Nb3Ag (P2/m)

This crystal was modelled from Mo3Ag (P2/m; itself made from Mo by substitution) by replacing Mo by Nb.

How was it computed?
r2SCAN: meta-GGA DFT (our DFT code), gave the structure
PBEsol: plane-wave DFT (VASP), relaxed for itself
PET-OMAD-S: machine-learned potential, relaxed for itself

Computing times, on virtual CPUs of a shared Intel Xeon (Granite Rapids) server
Method | k-points | One run
r2SCAN (our DFT code) | 14×8×7 | 2.1 min on 2 CPUs
r2SCAN (VASP) | 14×8×7 | not given
PBEsol (VASP) | 14×8×7 | not given
PET-OMAD-S | n/a | under 1 s on 1 CPU
One run is the wall time to compute the 4-atom cell from scratch, at fixed geometry with those k-points, plus any analysis of its bands, orbitals and charges, which differs between methods.

The Fermi velocity is from interpolated bands, which at times puts it 10 to 20% too low. The density of states is a broadened average over interpolated bands, and can be 20% or more from the value at the Fermi level itself.

What does the calculation predict?
Property | r2SCAN | PBEsol | PET-OMAD-S
Formation energy (eV/atom) | 0.164 | 0.139 | 0.161
Volume per atom (Å³) | 17.77 | 17.22 | 17.30
Bulk modulus (GPa) | n/a | n/a | 149
Density of states at E_F (states/eV per atom) | 0.75 | 0.74 | n/a
Mean Fermi velocity (10⁵ m/s) | 4.2 | 4.1 | n/a

It has no band gap in r2SCAN, and the states at the Fermi level are mainly Nb d.

What is known of its stability?
At 0 K, PET-OMAD-S finds no imaginary vibration in a supercell of 64 atoms. In r2SCAN it is unstable against its elements.

Where are the atoms?
Monoclinic, P2/m (No. 10), with a = 2.699 Å, b = 4.748 Å, c = 5.620 Å, β = 99.3°
Nb 1a (0, 0, 0), 2n (0.237, 1/2, 0.763)
Ag 1g (1/2, 0, 1/2)